NiRuAl5 (R3m)

This crystal was derived from NiCuAl5 (R3m; itself made from Al by substitution) by replacing Cu by Ru.

PBEsol: plane-wave DFT, gave the structure
PET-OMat-S: machine-learned potential, relaxed for itself

Computing times, on virtual CPUs of a shared Intel Xeon (Granite Rapids) server
Method | k-points | One run
PBEsol | 14×14×14 | 2 min on 2 CPUs
PET-OMat-S | n/a | under 1 s on 1 CPU
One run is the wall time to compute the 7-atom cell from scratch, at fixed geometry with those k-points, plus any analysis of its bands, orbitals and charges, which differs between methods.

The density of states is a broadened average over interpolated bands, and can be 20% or more from the value at the Fermi level itself. The properties listed below are for a state with no moment on Ni.

The crystal is trigonal, R3m (No. 160, hexagonal axes), with a = 2.809 Å, c = 44.333 Å. Its sites are Al 3a (0, 0, 0.2937), 3a (0, 0, 0.5734), 3a (0, 0, 0.8535), 3a (0, 0, 0.1335), 3a (0, 0, 0.7160); Ni 3a (0, 0, 0.4255); Ru 3a (0, 0, 0.0044).

Formation energy (eV/atom): PBEsol gives −0.232, PET-OMat-S gives −0.229
Volume per atom (Å³): PBEsol gives 14.42, PET-OMat-S gives 14.69
Bulk modulus (GPa): PET-OMat-S gives 112
Density of states at E_F (states/eV per atom): PBEsol gives 0.46

It has no band gap in PBEsol.

At 0 K, PET-OMat-S finds no imaginary vibration in a supercell of 28 atoms.